Crystal record: NbRuMo2 (F-43m)

NbRuMo2 was modelled from NbWMo2 (F-43m) by replacing W by Ru.

Our DFT code relaxed the cell in r2SCAN, with our DFT code's soft PAW datasets, plane waves to 500 eV, Gaussian smearing of 0.1 eV. A copy was also relaxed with the hybrid HSE06 (our DFT code).

Computing times, on virtual CPUs of a shared AMD EPYC server
Method | k-points | One run
r2SCAN (our DFT code) | 10×10×10 | 22 s on 1 CPU
LAK (VASP) | 10×10×10 | not given
mBEEF (VASP) | 10×10×10 | not given
HSE06 (our DFT code) | 8×8×8 | 31 s on 4 CPUs
One run is the wall time to compute the 4-atom cell from scratch, at fixed geometry with those k-points, plus any analysis of its bands, orbitals and charges, which differs between methods.

The plasma energy is the unscreened one, from the bands' slopes on the Fermi surface, which was sampled on a fine grid of its own, and not on the k-mesh. It is not the plasmon's energy, which is shifted by transitions between bands. Among metals that have been measured, Drude fits to optical data mostly come within 10% of such values for simple and noble metals. They are up to about 40% lower for transition metals and their compounds, and lower still for strongly correlated ones. The product ρλ of resistivity and mean free path follows from the Fermi surface alone, which was sampled on a fine grid of its own, and not on the k-mesh. It assumes one mean free path λ for all electrons, and gives neither ρ nor λ by itself. The smaller it is, the less resistivity a thin film's or wire's surfaces add. As a guide to real films it is rough: among metals that have been measured, fits to resistivity against thickness match it for some, and are larger for most, at times tenfold. HSE06 tends to make a metal's bands too wide and its moments too large, so a GGA is often nearer to measurement.

Method | Formation energy (eV/atom) | Volume per atom (Å³) | Drude plasma energy (mean over directions), in eV | Resistivity times mean free path, ρλ (mean over directions), in 10⁻¹⁶ Ω m²
r2SCAN | −0.044 | 15.66 | 5.10 | 8.69
HSE06 | −0.070 | 15.40 | n/a | n/a

It has no band gap in r2SCAN, and the states at the Fermi level are mainly Mo d, Ru d and Nb d. It has none in HSE06 either.

At 0 K, PBEsol in our DFT code finds an imaginary vibration in a supercell of 256 atoms, which may only come from too few k-points, though HSE06 finds no imaginary vibration at the zone centre.

The crystal is cubic, F-43m (No. 216), with a = 6.304 Å. Its sites are Nb 4a (0, 0, 0); Mo 4b (0, 0, 1/2), 4d (1/4, 1/4, 3/4); Ru 4c (1/4, 1/4, 1/4).